Relaxed structures: TaNb2N3

In TaNb2N3, one Nb atom in 8 was replaced by Ti, Sb or W. All runs used one cell of 24 atoms, in which the atoms and the lattice relaxed.

Ti substituting for Nb in TaNb2N3 (P-6m2), 1 in 8, relaxed in PBE (VASP):
{"group": "P3m1", "cell": {"a": 5.905, "c": 8.616}, "sites": [["N", "1b", "1/3", "2/3", 0.0004], ["N", "1b", "1/3", "2/3", 0.3336], ["N", "1b", "1/3", "2/3", 0.666], ["N", "3d", 0.3311, 0.1655, 0.0002], ["N", "3d", 0.3313, 0.1656, 0.3337], ["N", "3d", 0.333, 0.1665, 0.666], ["Nb", "1a", 0, 0, 0.8358], ["Nb", "3d", 0.5002, 0.0004, 0.1663], ["Nb", "3d", 0.5004, 0.0007, 0.8343], ["Ta", "1a", 0, 0, 0.4978], ["Ta", "3d", 0.5004, 0.0007, 0.4995], ["Ti", "1a", 0, 0, 0.1663]]}

Sb substituting for Nb in TaNb2N3 (P-6m2), 1 in 8, relaxed in PBE (VASP):
{"group": "P3m1", "cell": {"a": 5.941, "c": 8.764}, "sites": [["N", "1b", "1/3", "2/3", 0.0032], ["N", "1b", "1/3", "2/3", 0.3319], ["N", "1b", "1/3", "2/3", 0.666], ["N", "3d", 0.3348, 0.1674, 0.666], ["N", "3d", 0.3478, 0.1739, 0.3468], ["N", "3d", 0.349, 0.1745, 0.987], ["Nb", "1a", 0, 0, 0.8306], ["Nb", "3d", 0.0005, 0.5003, 0.1665], ["Nb", "3d", 0.5011, 0.0022, 0.832], ["Sb", "1a", 0, 0, 0.1652], ["Ta", "1a", 0, 0, 0.5028], ["Ta", "3d", 0.5009, 0.0018, 0.5019]]}

W substituting for Nb in TaNb2N3 (P-6m2), 1 in 8, relaxed in PBE (VASP):
{"group": "P3m1", "cell": {"a": 5.902, "c": 8.65}, "sites": [["N", "1b", "1/3", "2/3", 0], ["N", "1b", "1/3", "2/3", 0.3341], ["N", "1b", "1/3", "2/3", 0.6656], ["N", "3d", 0.33, 0.165, 0.0029], ["N", "3d", 0.3305, 0.1653, 0.3316], ["N", "3d", 0.3326, 0.1663, 0.6656], ["Nb", "1a", 0, 0, 0.8338], ["Nb", "3d", 0, 0.5, 0.1663], ["Nb", "3d", 0.0007, 0.5004, 0.8338], ["Ta", "1a", 0, 0, 0.4999], ["Ta", "3d", 0.0007, 0.5004, 0.4998], ["W", "1a", 0, 0, 0.1665]]}
